Hexagonal Ti3Ni3Ge2Si from first principles

This crystal was derived from Ti3Co3Ge2Si (P-6; itself made from TiCoGe by substitution) by replacing Co by Ni.

GPAW relaxed the cell in PBEsol, with GPAW's PBE PAW data sets, plane waves to 650 eV, Gaussian smearing of 0.1 eV. A copy was also relaxed with the machine-learned potential MACE-MPA-0, r2SCAN (our DFT code) and PBE (our DFT code).

Computing times, on virtual CPUs of a shared Intel Xeon (Granite Rapids) server
Method | k-points | One run
PBEsol (GPAW) | 6×6×8 | not given
PBE (our DFT code) | 6×6×8 | 35 s on 1 CPU
r2SCAN (our DFT code) | 6×6×8 | 98 s on 1 CPU
MACE-MPA-0 | n/a | under 1 s on 1 CPU
One run is the wall time to compute the 9-atom cell from scratch, at fixed geometry with those k-points, plus any analysis of its bands, orbitals and charges, which differs between methods.

The density of states is a broadened average over interpolated bands, and can be 20% or more from the value at the Fermi level itself. The properties listed below are for a state with no moment on Ni.

Method | Formation energy (eV/atom) | Volume per atom (Å³) | Bulk modulus (GPa) | Density of states at E_F (states/eV per atom)
PBEsol | −0.765 | 13.30 | n/a | 0.63
MACE-MPA-0 | −0.696 | 13.77 | 155 | n/a
r2SCAN | −0.724 | 13.47 | n/a | 0.56
PBE | −0.703 | 13.78 | n/a | 0.64

It has no band gap in PBEsol, and the states at the Fermi level are mainly Ti d and Ni d.

At 0 K, MACE-MPA-0 finds no imaginary vibration in a supercell of 72 atoms.

The crystal is hexagonal (P-6). Its primitive cell in fractional coordinates:
a, b, c = 6.127, 6.127, 3.682 Å; α, β, γ = 90°, 90°, 120°
Si 0.6667 0.3333 0
Ti 0.5766 0.0049 0.5
Ti 0.4283 0.4234 0.5
Ti 0.9951 0.5717 0.5
Ni 0.2555 0.0091 0
Ni 0.7536 0.7445 0
Ni 0.9909 0.2464 0
Ge 0.3333 0.6667 0
Ge 0 0 0.5